Relaxed structures: Ta3W3Mo2

In Ta3W3Mo2, every Ta atom was replaced by Al or Nb. Each began in the structure of Ta3W3Mo2, and the atoms and the lattice relaxed within its symmetry.

Ta3W3Mo2 (Cmm2), relaxed in PBEsol (Quantum ESPRESSO):
{"group": "Cmm2", "cell": {"a": 3.175, "b": 4.544, "c": 17.955}, "sites": [["Mo", "2a", 0, 0, 0.7468], ["Mo", "2a", 0, 0, 0.9969], ["Ta", "2a", 0, 0, 0.2541], ["Ta", "2b", 0, 0.5, 0.1214], ["Ta", "2b", 0, 0.5, 0.872], ["W", "2a", 0, 0, 0.5028], ["W", "2b", 0, 0.5, 0.3806], ["W", "2b", 0, 0.5, 0.6254]]}

Ta3W3Mo2 (Cmm2), relaxed in LDA (our DFT code):
{"group": "Cmm2", "cell": {"a": 3.157, "b": 4.512, "c": 17.85}, "sites": [["Mo", "2a", 0, 0, 0.7468], ["Mo", "2a", 0, 0, 0.9971], ["Ta", "2a", 0, 0, 0.2541], ["Ta", "2b", 0, 0.5, 0.1216], ["Ta", "2b", 0, 0.5, 0.8721], ["W", "2a", 0, 0, 0.5026], ["W", "2b", 0, 0.5, 0.3805], ["W", "2b", 0, 0.5, 0.6252]]}

Ta3W3Mo2 (Cmm2), relaxed in HSE06 (our DFT code):
{"group": "Cmm2", "cell": {"a": 3.192, "b": 4.592, "c": 17.937}, "sites": [["Mo", "2a", 0, 0, 0.7464], ["Mo", "2a", 0, 0, 0.9969], ["Ta", "2a", 0, 0, 0.2538], ["Ta", "2b", 0, 0.5, 0.1208], ["Ta", "2b", 0, 0.5, 0.8723], ["W", "2a", 0, 0, 0.503], ["W", "2b", 0, 0.5, 0.3812], ["W", "2b", 0, 0.5, 0.6255]]}

Ta3W3Mo2 (Cmm2), relaxed in HSEsol (our DFT code):
{"group": "Cmm2", "cell": {"a": 3.172, "b": 4.551, "c": 17.859}, "sites": [["Mo", "2a", 0, 0, 0.7465], ["Mo", "2a", 0, 0, 0.997], ["Ta", "2a", 0, 0, 0.2538], ["Ta", "2b", 0, 0.5, 0.121], ["Ta", "2b", 0, 0.5, 0.8724], ["W", "2a", 0, 0, 0.5029], ["W", "2b", 0, 0.5, 0.381], ["W", "2b", 0, 0.5, 0.6255]]}

Al3W3Mo2 (Cmm2), unstable to distortion according to a learned potential, relaxed in PBEsol (Quantum ESPRESSO):
{"group": "Cmm2", "cell": {"a": 3.187, "b": 4.412, "c": 17.468}, "sites": [["Al", "2a", 0, 0, 0.2508], ["Al", "2b", 0, 0.5, 0.1191], ["Al", "2b", 0, 0.5, 0.8766], ["Mo", "2a", 0, 0, 0.7538], ["Mo", "2a", 0, 0, 0.9989], ["W", "2a", 0, 0, 0.5004], ["W", "2b", 0, 0.5, 0.3729], ["W", "2b", 0, 0.5, 0.6275]]}

Al3W3Mo2 (Cmm2), unstable to distortion according to a learned potential, relaxed in HSE06 (our DFT code):
{"group": "Cmm2", "cell": {"a": 3.191, "b": 4.427, "c": 17.495}, "sites": [["Al", "2a", 0, 0, 0.2514], ["Al", "2b", 0, 0.5, 0.1184], ["Al", "2b", 0, 0.5, 0.8766], ["Mo", "2a", 0, 0, 0.7538], ["Mo", "2a", 0, 0, 0.999], ["W", "2a", 0, 0, 0.5005], ["W", "2b", 0, 0.5, 0.3729], ["W", "2b", 0, 0.5, 0.6276]]}

Al3W3Mo2 (Cmm2), unstable to distortion according to a learned potential, relaxed in HSEsol (our DFT code):
{"group": "Cmm2", "cell": {"a": 3.173, "b": 4.403, "c": 17.411}, "sites": [["Al", "2a", 0, 0, 0.2514], ["Al", "2b", 0, 0.5, 0.1183], ["Al", "2b", 0, 0.5, 0.8766], ["Mo", "2a", 0, 0, 0.7537], ["Mo", "2a", 0, 0, 0.9989], ["W", "2a", 0, 0, 0.5006], ["W", "2b", 0, 0.5, 0.373], ["W", "2b", 0, 0.5, 0.6276]]}

Nb3W3Mo2 (Cmm2), relaxed in PBEsol (Quantum ESPRESSO):
{"group": "Cmm2", "cell": {"a": 3.177, "b": 4.506, "c": 18.056}, "sites": [["Mo", "2a", 0, 0, 0.7465], ["Mo", "2a", 0, 0, 0.9968], ["Nb", "2a", 0, 0, 0.2544], ["Nb", "2b", 0, 0.5, 0.1214], ["Nb", "2b", 0, 0.5, 0.8718], ["W", "2a", 0, 0, 0.5029], ["W", "2b", 0, 0.5, 0.3809], ["W", "2b", 0, 0.5, 0.6253]]}

Nb3W3Mo2 (Cmm2), relaxed in LDA (our DFT code):
{"group": "Cmm2", "cell": {"a": 3.16, "b": 4.48, "c": 17.948}, "sites": [["Mo", "2a", 0, 0, 0.7465], ["Mo", "2a", 0, 0, 0.9969], ["Nb", "2a", 0, 0, 0.2545], ["Nb", "2b", 0, 0.5, 0.1214], ["Nb", "2b", 0, 0.5, 0.8719], ["W", "2a", 0, 0, 0.5028], ["W", "2b", 0, 0.5, 0.3809], ["W", "2b", 0, 0.5, 0.6252]]}

Nb3W3Mo2 (Cmm2), relaxed in HSE06 (our DFT code):
{"group": "Cmm2", "cell": {"a": 3.187, "b": 4.522, "c": 18.133}, "sites": [["Mo", "2a", 0, 0, 0.7458], ["Mo", "2a", 0, 0, 0.9965], ["Nb", "2a", 0, 0, 0.2549], ["Nb", "2b", 0, 0.5, 0.1208], ["Nb", "2b", 0, 0.5, 0.8716], ["W", "2a", 0, 0, 0.5032], ["W", "2b", 0, 0.5, 0.3817], ["W", "2b", 0, 0.5, 0.6253]]}

Nb3W3Mo2 (Cmm2), relaxed in HSEsol (our DFT code):
{"group": "Cmm2", "cell": {"a": 3.168, "b": 4.496, "c": 18.019}, "sites": [["Mo", "2a", 0, 0, 0.746], ["Mo", "2a", 0, 0, 0.9966], ["Nb", "2a", 0, 0, 0.2547], ["Nb", "2b", 0, 0.5, 0.121], ["Nb", "2b", 0, 0.5, 0.8717], ["W", "2a", 0, 0, 0.5031], ["W", "2b", 0, 0.5, 0.3815], ["W", "2b", 0, 0.5, 0.6253]]}
